Relaxed structures: GeSi2N4

One point defect at a time was put into GeSi2N4: N vacancy (site 3 of 4); Ge vacancy; H interstitial. The perfect cell has 28 atoms. Its lattice was held, and the atoms relaxed.

A neutral N vacancy (site 3 of 4) in GeSi2N4 (Cc), 28-atom cell, spin-polarized, relaxed in PBEsol (GPAW):
27
Lattice="-6.5597 0 0.006 -0.0042 -4.6823 4.6743 -0.0042 4.6823 4.6743" pbc="T T T"
Si -1.641 -0.579 0.617
Si -5.724 1.151 1.182
Ge -4.902 -1.716 1.771
N -4.66 0.101 2.141
N -1.84 -0.267 2.348
N -0.169 2.017 2.279
N -3.137 2.359 2.624
N -6.408 -2.35 2.664
Si -3.196 0.652 3.041
Si -0.826 -1.16 3.483
Ge -3.298 -2.973 4.036
Ge -6.546 1.719 4.09
N -6.364 -0.097 4.434
N -1.881 -1.951 4.6
N -5.004 2.563 4.641
N -0.218 -4.395 4.7
N -4.786 -2.365 4.977
N -1.44 2.408 4.995
Si -4.957 -0.649 5.354
Si -2.479 1.148 5.658
Ge -1.648 -1.702 6.408
N -1.458 0.112 6.699
N -3.44 1.97 6.886
N -5.204 -0.306 7.09
Si -0.048 0.615 7.625
Si -4.107 -1.17 8.175
N -3.081 -0.087 9.084

A neutral Ge vacancy in GeSi2N4 (Cc), 28-atom cell, spin-polarized, relaxed in PBEsol (GPAW):
27
Lattice="-6.5597 0 0.006 -0.0042 -4.6823 4.6743 -0.0042 4.6823 4.6743" pbc="T T T"
Si -1.642 -0.6 0.625
Si -5.738 1.126 1.165
N -4.736 0.125 2.124
N -0.189 1.991 2.273
N -1.871 -0.295 2.353
N -6.484 -2.392 2.631
N -3.083 2.331 2.702
Si -3.314 0.592 2.942
Si -0.815 -1.203 3.465
Si -4.098 3.496 3.531
Ge -3.321 -2.927 4.019
Ge -6.503 1.747 4.103
N -6.334 -0.088 4.372
N -1.862 -1.978 4.626
N -0.183 -4.476 4.669
N -3.504 0.303 4.695
N -5.005 2.59 4.671
N -4.833 -2.327 4.942
N -1.452 2.359 5.023
Si -4.925 -0.593 5.281
Si -2.464 1.187 5.853
Ge -1.647 -1.735 6.417
N -1.402 0.064 6.704
N -3.44 2.112 6.918
N -5.079 -0.244 7.03
Si -6.555 0.61 7.612
N -3.1 -0.057 9.125

A neutral H interstitial in GeSi2N4 (Cc), 28-atom cell, relaxed in PBEsol (GPAW):
29
Lattice="-6.5597 0 0.006 -0.0042 -4.6823 4.6743 -0.0042 4.6823 4.6743" pbc="T T T"
Si -1.603 -0.625 0.646
Si -5.707 1.158 1.182
Ge -4.902 -1.705 1.83
N -4.683 0.102 2.131
N -0.116 2.045 2.288
N -1.791 -0.283 2.38
N -6.394 -2.393 2.678
N -3.092 2.294 2.671
Si -3.221 0.57 2.96
Si -0.793 -1.211 3.519
Ge -3.253 -2.991 4.104
Ge -0.048 1.661 4.072
N -6.331 -0.135 4.461
N -1.768 -2.072 4.639
N -4.982 2.518 4.631
N -0.127 -4.502 4.724
N -3.475 0.275 4.725
H -4.372 1.634 4.688
N -4.745 -2.352 5.004
N -1.481 2.341 5.01
Si -4.908 -0.654 5.332
Si -2.408 1.157 5.882
Ge -1.615 -1.729 6.429
N -1.405 0.077 6.8
N -3.408 2.03 6.978
N -5.089 -0.282 7.062
Si -6.53 0.572 7.67
Si -4.036 -1.169 8.149
N -3.054 -0.123 9.132
